Crystal record: Pt5IrGe2Si (Pm)

Pt5IrGe2Si was built from Pt5PdGe2Si (Pm; itself made from Pt2Ge by substitution) by replacing Pd by Ir.

PBE: plane-wave DFT (VASP), gave the structure
MACE-MPA-0: machine-learned potential, relaxed for itself

Computing times, on virtual CPUs of a shared server
Method | k-points | One run
PBE (VASP) | 6×9×5 | 3.1 min on 2 CPUs
r2SCAN (VASP) | 6×9×5 | 4.3 min on 12 CPUs
MACE-MPA-0 | n/a | under 1 s on 1 CPU
One run is the wall time to compute the 9-atom cell from scratch, at fixed geometry with those k-points, plus any analysis of its bands, orbitals and charges, which differs between methods.

A machine-learned potential finds that this structure, once disturbed, distorts and gains at least 6 meV per atom. Relaxed with PBE (GPAW) in place of PBE (VASP), this cell has proportions that differ by 3%, so its geometry is uncertain. The density of states is a broadened average over interpolated bands, and can be 20% or more from the value at the Fermi level itself.

The crystal is monoclinic (Pm). Its primitive cell in extended XYZ format, in Å:
9
Lattice="6.4917 0 -0.2016 0 3.7273 0 -3.4231 0 5.9002" pbc="T T T"
Si 3.289 0 1.741
Ge -0.089 0 3.826
Ge -0.008 1.864 0.016
Ir 4.774 0 -0.128
Pt 2.551 1.864 0.084
Pt 4.966 1.864 2.04
Pt 1.763 1.864 3.535
Pt 0.943 0 1.565
Pt 4.002 0 4.013

Method | Formation energy (eV/atom) | Volume per atom (Å³) | Bulk modulus (GPa) | Density of states at E_F (states/eV per atom)
PBE | −0.374 | 15.58 | n/a | 0.44
MACE-MPA-0 | −0.390 | 15.38 | 172 | n/a

It has no band gap in PBE, and the states at the Fermi level are mainly Pt d and Ir d.

At 0 K, MACE-MPA-0 finds it unstable, with imaginary vibration in a supercell of 72 atoms (down to 27i cm⁻¹).